Relaxed structures: K2BiNbO6

In K2BiNbO6, a fraction x of the K atoms was replaced by Na. Every composition used one cell of 10 atoms with 2 of these sites, and the atoms and the lattice relaxed.

K2BiNbO6 (Fm-3m), relaxed in revTPSS (VASP):
{"group": "Fm-3m", "cell": {"a": 8.25}, "sites": [["Bi", "4b", 0, 0, 0.5], ["K", "8c", 0.25, 0.25, 0.25], ["Nb", "4a", 0, 0, 0], ["O", "24e", 0, 0, 0.2436]]}

KNaBiNbO6 (F-43m), unstable to distortion according to a learned potential, relaxed in PBEsol (GPAW):
{"group": "F-43m", "cell": {"a": 8.092}, "sites": [["Bi", "4b", 0, 0, 0.5], ["K", "4c", 0.25, 0.25, 0.25], ["Na", "4d", 0.25, 0.25, 0.75], ["Nb", "4a", 0, 0, 0], ["O", "24f", 0, 0, 0.2428]]}

KNaBiNbO6 (F-43m), unstable to distortion according to a learned potential, relaxed in revTPSS (VASP):
{"group": "F-43m", "cell": {"a": 8.206}, "sites": [["Bi", "4b", 0, 0, 0.5], ["K", "4c", 0.25, 0.25, 0.25], ["Na", "4d", 0.25, 0.25, 0.75], ["Nb", "4a", 0, 0, 0], ["O", "24f", 0, 0, 0.2439]]}

Na2BiNbO6 (Fm-3m), unstable to distortion according to a learned potential, relaxed in r2SCAN (VASP):
{"group": "Fm-3m", "cell": {"a": 8.058}, "sites": [["Bi", "4b", 0, 0, 0.5], ["Na", "8c", 0.25, 0.25, 0.25], ["Nb", "4a", 0, 0, 0], ["O", "24e", 0, 0, 0.2437]]}

Na2BiNbO6 (Fm-3m), unstable to distortion according to a learned potential, relaxed in PBEsol (GPAW):
{"group": "Fm-3m", "cell": {"a": 8.048}, "sites": [["Bi", "4b", 0, 0, 0.5], ["Na", "8c", 0.25, 0.25, 0.25], ["Nb", "4a", 0, 0, 0], ["O", "24e", 0, 0, 0.2432]]}

Na2BiNbO6 (Fm-3m), unstable to distortion according to a learned potential, relaxed in revTPSS (VASP):
{"group": "Fm-3m", "cell": {"a": 8.161}, "sites": [["Bi", "4b", 0, 0, 0.5], ["Na", "8c", 0.25, 0.25, 0.25], ["Nb", "4a", 0, 0, 0], ["O", "24e", 0, 0, 0.2443]]}
